Relaxed structures: MgCdGa

In MgCdGa, every Cd atom was replaced by Zn, In or Au. Each began in the structure of MgCdGa, and the atoms and the lattice relaxed within its symmetry.

MgAuGa (I-4m2), unstable to distortion according to a learned potential, relaxed in PBEsol (VASP):
{"group": "I-4m2", "cell": {"a": 4.966, "c": 5.078}, "sites": [["Au", "2c", 0, 0.5, 0.25], ["Ga", "2d", 0, 0.5, 0.75], ["Mg", "2b", 0, 0, 0.5]]}

MgZnGa (I-4m2), held on the lattice of MgCdGa, relaxed in PBEsol (VASP):
{"group": "I-4m2", "cell": {"a": 4.754, "c": 6.029}, "sites": [["Ga", "2d", 0, 0.5, 0.75], ["Mg", "2b", 0, 0, 0.5], ["Zn", "2c", 0, 0.5, 0.25]]}
